Relaxed structures: Si

Films of Si with (111) faces were cut to different thicknesses. Hydrogen caps every broken bond. The in-plane lattice was held at the bulk's, and all atoms relaxed.

The (111) surface of Si (Fd-3m), 6.3 Å film, hydrogen-capped, relaxed in PBEsol (Quantum ESPRESSO):
6
Lattice="3.8412 0 0 -1.9206 3.3266 0 0 0 19.8662" pbc="T T F"
H 0 2.218 6.494
Si 0 2.218 8.002
Si 0 0 8.761
Si 0 0 11.106
Si 1.921 1.109 11.864
H 1.921 1.109 13.373
